Relaxed structures: Bi2Te3

In a sheet of Bi2Te3, a fraction x of the Te atoms was replaced by S. Every composition used one cell of 10 atoms with 6 of these sites, and the atoms and the in-plane lattice relaxed.

A sheet of Bi4Te5S, relaxed in PBE (GPAW):
10
Lattice="0 7.5447 0 -4.3576 0 0 0 0 20.4588" pbc="T T F"
Te 0 5.039 6.354
S -2.179 1.252 6.809
Bi 0 2.456 8.112
Bi -2.179 6.368 8.054
Te -2.179 3.771 10.144
Te 0 7.536 10.217
Bi -2.179 1.263 12.258
Bi 0 5.016 12.287
Te 0 2.511 14.035
Te -2.179 6.282 14.023
